Computed properties of Pb2Sn3HgS6 (Cm)

The starting structure is that of PbS (Fm-3m), with 1/2 of the Pb replaced by Sn and 1/6 of the Pb replaced by Hg in one ordered arrangement.

Our DFT code relaxed the cell in r2SCAN, with our DFT code's soft PAW datasets, plane waves to 500 eV, Gaussian smearing of 0.1 eV. A copy was also relaxed with the hybrid HSE06 (our DFT code) and PBEsol (our DFT code).

Computing times, on virtual CPUs of a shared AMD EPYC server
Method | k-points | One run
r2SCAN (our DFT code) | 6×3×6 | 3.3 min on 1 CPU
PBEsol (our DFT code) | 6×3×6 | 1.8 min on 1 CPU
r2SCAN+SOC (our DFT code) | 6×3×6 | 2.3 min on 4 CPUs
r2SCANh (VASP) | 4×2×4 | not given
HSE06 (our DFT code) | 6×3×6 | 87 s on 6 CPUs
HSE06 (VASP) | 4×2×4 | not given
One run is the wall time to compute the 12-atom cell from scratch, at fixed geometry with those k-points, plus any analysis of its bands, orbitals and charges, which differs between methods.

Spin-orbit coupling is left out of the properties listed below, though the crystal holds Hg and Pb. The formation energy's elemental references include the S8 molecule.

The crystal is monoclinic (Cm). Its primitive cell in extended XYZ format, in Å:
12
Lattice="0 4.1365 0 -2.3201 0 8.4407 9.0542 -2.0682 -0.4594" pbc="T T T"
S 3.832 2.068 7.401
S 2.08 0 4.529
S 6.818 0 5.667
S -0.381 2.068 2.115
S 5.3 2.068 2.933
S 2.994 0 0.332
Sn 2.316 2.068 2.77
Sn 7.591 2.068 4.039
Sn 5.68 0 1.135
Hg 4.324 0 5.59
Pb 8.963 2.068 -0.233
Pb 1.102 2.068 6.93

Property | Method and value
Band gap (eV) | r2SCAN gives 0.76, HSE06 gives 1.06, PBEsol gives 0.12
Formation energy (eV/atom) | r2SCAN gives −0.462, HSE06 gives −0.387, PBEsol gives −0.428
Volume per atom (Å³) | r2SCAN gives 25.98, HSE06 gives 26.11, PBEsol gives 24.25
Bulk modulus (GPa) | PBEsol gives 40

In r2SCAN the gap is indirect; the valence edge is mainly S p and Sn s. VdW-DF2 in the program VASP disagrees on the volume per atom, giving 29.08 Å³.

At 0 K, r2SCAN finds no imaginary vibration at the zone centre.